Relaxed structures: W2Mo2STe7

In a sheet of W2Mo2STe7, every Mo atom was replaced by Ti or Sn. Each began in the structure of W2Mo2STe7, and the atoms and the in-plane lattice relaxed within its symmetry.

A sheet of W2Mo2STe7, relaxed in rev-vdW-DF2 (VASP):
12
Lattice="3.4227 0 0 0 6.2955 0 0 0 23.5391" pbc="T T F"
Te 0 3.236 6.27
Te 1.711 0.151 6.879
W 1.711 2.615 8.268
Mo 0 4.843 8.47
Te 0 1.03 9.884
S 1.711 4.222 10.057
Te 1.711 2.145 13.081
Te 0 5.231 13.662
Mo 0 2.775 15.077
W 1.711 0.513 15.265
Te 1.711 4.353 16.671
Te 0 1.141 17.267

A sheet of W2Ti2STe7, relaxed in rev-vdW-DF2 (VASP):
12
Lattice="3.3702 0 0 0 6.5375 0 0 0 23.6158" pbc="T T F"
Te 0 3.229 6.488
Te 1.685 0.06 7.011
W 1.685 2.546 8.499
Ti 0 4.945 8.656
Te 0 0.981 10.065
S 1.685 4.265 10.164
Te 1.685 2.295 13.01
Te 0 5.579 13.524
Ti 0 3.049 15.031
W 1.685 0.593 15.108
Te 1.685 4.657 16.621
Te 0 1.297 17.141

A sheet of W2Sn2STe7, unstable to distortion according to a learned potential, relaxed in rev-vdW-DF2 (VASP):
12
Lattice="3.6425 0 0 0 7.4334 0 0 0 23.7891" pbc="T T F"
Te 1.821 0.398 7.031
Te 0 3.545 7.016
Sn 0 6.019 8.673
W 1.821 2.546 8.858
S 1.821 4.468 10.098
Te 0 1.164 10.365
Te 1.821 2.358 13.323
Te 0 6.338 13.374
W 1.821 0.248 14.91
Sn 0 3.94 15.209
Te 0 1.384 16.675
Te 1.821 5.677 16.821
